Trigonal SbGeSi6 from first principles

This crystal was built from SnGeSi6 (R3; itself made from Si by substitution) by replacing Sn by Sb.

Method
The geometry is from PBEsol (our DFT code, 420 eV cutoff) under symmetry constraints. Values from the machine-learned potential PET-OMat-S and r2SCAN (our DFT code) follow a separate relaxation.

Computing times, on virtual CPUs of a shared Intel Xeon server
Method | k-points | One run
PBEsol (our DFT code) | 9×9×9 | 2.4 min on 1 CPU
r2SCAN (our DFT code) | 9×9×9 | 3.2 min on 1 CPU
OFR2 (VASP) | 9×9×9 | not given
HSE06 (our DFT code) | 7×7×7 | 95 s on 6 CPUs
HSEsol+SOC (our DFT code) | 7×7×7 | 6.2 min on 16 CPUs
PET-OMat-S | n/a | under 1 s on 1 CPU
One run is the wall time to compute the 8-atom cell from scratch, at fixed geometry with those k-points, plus any analysis of its bands, orbitals and charges, which differs between methods.

The resistivity is only the part that phonons cause in a perfect, ordered crystal, by the Boltzmann equation with harmonic phonons and no thermal expansion. In tests, half of 74 compounds measured 1.1 to 2 times r2SCAN's value, or 1.2 to 2.1 times PBEsol's, in part from their defects. A quarter measured more, carbides often several times as much, and a few about a third less than was computed. The mean over directions is the inverse of the mean conductivity, and is near a polycrystal's value.

Structure
The crystal is trigonal, R3 (No. 146, hexagonal axes), with a = 9.740 Å, c = 5.759 Å. Its sites are Si 9b (0.0214, 0.2629, 0.264), 9b (0.6184, 0.0443, 0.062); Ge 3a (0, 0, 0.256); Sb 3a (0, 0, 0.768).

Properties
Formation energy (eV/atom): PBEsol gives 0.185, PET-OMat-S gives 0.220, r2SCAN gives 0.255
Volume per atom (Å³): PBEsol gives 19.71, PET-OMat-S gives 20.46, r2SCAN gives 20.17
Resistivity from phonons at 300 K (mean over directions), in μΩ cm: PBEsol gives 73, r2SCAN gives 69
Bulk modulus (GPa): PBEsol gives 72, PET-OMat-S gives 63

It has no band gap in PBEsol. It has none in HSE06 or HSEsol+SOC either.

Stability
At 0 K, PBEsol finds no imaginary vibration in a supercell of 64 atoms. In PBEsol it is unstable against its elements.